Relaxed structures: Ge3Si3N8

One point defect at a time was put into Ge3Si3N8: Si vacancy (site 1 of 2); Ge vacancy (site 2 of 2); Cu interstitial. The perfect cell has 28 atoms. Its lattice was held, and the atoms relaxed.

A neutral Si vacancy (site 1 of 2) in Ge3Si3N8 (C2), 28-atom cell, spin-polarized, relaxed in PBEsol (VASP):
27
Lattice="4.6563 0 4.644 0 6.6381 0 -4.7329 0 4.7206" pbc="T T T"
N -1.033 0.226 1.167
N -1.24 3.132 1.379
Ge 0.594 3.304 1.742
Si 2.301 0.815 2.316
Si -2.368 4.086 2.375
Ge -0.606 6.614 2.953
N 1.174 6.551 3.238
N 3.138 1.839 3.485
N 1.002 3.5 3.497
N -1.459 5.052 3.555
N 3.45 4.854 3.683
N -1.273 1.436 3.841
Si -2.943 1.659 4.133
Ge -0.027 2.538 4.632
Ge 4.624 5.857 4.63
Si 2.849 1.669 5.208
Si -1.811 4.998 5.289
N 1.157 1.428 5.503
N -3.517 4.857 5.652
N -3.193 1.84 5.831
N -0.922 3.608 5.845
N 1.335 5.025 5.949
N -1.284 6.413 6.179
Ge 0.562 6.578 6.428
Ge -0.631 3.343 7.65
N 1.194 3.056 7.911
N 0.835 0.303 8.218

A neutral Ge vacancy (site 2 of 2) in Ge3Si3N8 (C2), 28-atom cell, spin-polarized, relaxed in PBEsol (VASP):
27
Lattice="4.6563 0 4.644 0 6.6381 0 -4.7329 0 4.7206" pbc="T T T"
Ge 0 5.857 0
N -0.889 0.288 1.171
N -1.228 3.075 1.483
Ge 0.607 3.31 1.786
Si 2.328 0.789 2.322
Si -2.366 4.083 2.36
Ge -0.627 0.029 2.977
N 1.215 6.45 3.302
N 3.135 1.813 3.502
N 0.99 3.536 3.529
N -1.477 5.082 3.516
N -1.257 1.52 3.773
N 3.444 4.783 3.822
Si -2.929 1.663 4.119
Si 1.741 4.959 4.115
Si 2.852 1.663 5.245
Si -1.818 4.959 5.25
N -3.521 4.783 5.542
N 1.181 1.52 5.592
N -1.067 3.536 5.836
N 1.4 5.082 5.849
N -3.211 1.813 5.862
N -1.292 6.45 6.063
Ge 0.55 0.029 6.387
Ge -0.683 3.31 7.579
N 1.151 3.075 7.882
N 0.813 0.288 8.194

A neutral Cu interstitial in Ge3Si3N8 (C2), 28-atom cell, relaxed in PBEsol (VASP):
29
Lattice="4.6563 0 4.644 0 6.6381 0 -4.7329 0 4.7206" pbc="T T T"
N -0.943 0.304 1.132
N -1.286 3.039 1.313
Ge 0.517 3.259 1.745
Ge -0.509 0.178 2.936
N 1.258 6.422 3.217
Cu -2.489 5.965 3.279
N 3.121 1.721 3.453
N 0.998 3.534 3.499
N -1.457 4.492 3.641
N -1.271 1.692 3.752
N 3.419 4.815 3.756
Si -2.972 1.717 4.139
Si 1.741 4.979 4.071
Ge -0.075 2.66 4.704
Ge 4.597 5.835 4.667
Si 2.802 1.609 5.148
Si -1.885 4.838 5.301
N 1.112 1.466 5.495
N -3.594 4.758 5.617
N 1.419 5.04 5.811
N -3.269 1.767 5.854
N -1.028 3.536 5.97
N -1.35 6.369 6.018
Ge 0.444 6.605 6.29
Si -2.4 0.755 6.981
Si 2.236 3.867 6.973
Ge -0.745 3.261 7.707
N 1.036 3.025 7.891
N 0.693 0.358 8.166
